Relaxed structures: Ti2Ni2GeSi

In Ti2Ni2GeSi, every Ti atom was replaced by Zr or Hf. Each began in the structure of Ti2Ni2GeSi, and the atoms and the lattice relaxed within its symmetry.

Zr2Ni2GeSi (Pmn21), held on the lattice of Ti2Ni2GeSi, relaxed in LDA (VASP):
{"group": "Pmn2_1", "cell": {"a": 3.634, "b": 6.096, "c": 6.952}, "sites": [["Ge", "2a", 0, 0.0206, 0.8844], ["Ni", "2a", 0, 0.3992, 0.9378], ["Ni", "2a", 0, 0.8865, 0.5631], ["Si", "2a", 0, 0.5223, 0.6145], ["Zr", "2a", 0, 0.2713, 0.314], ["Zr", "2a", 0, 0.7664, 0.1862]]}
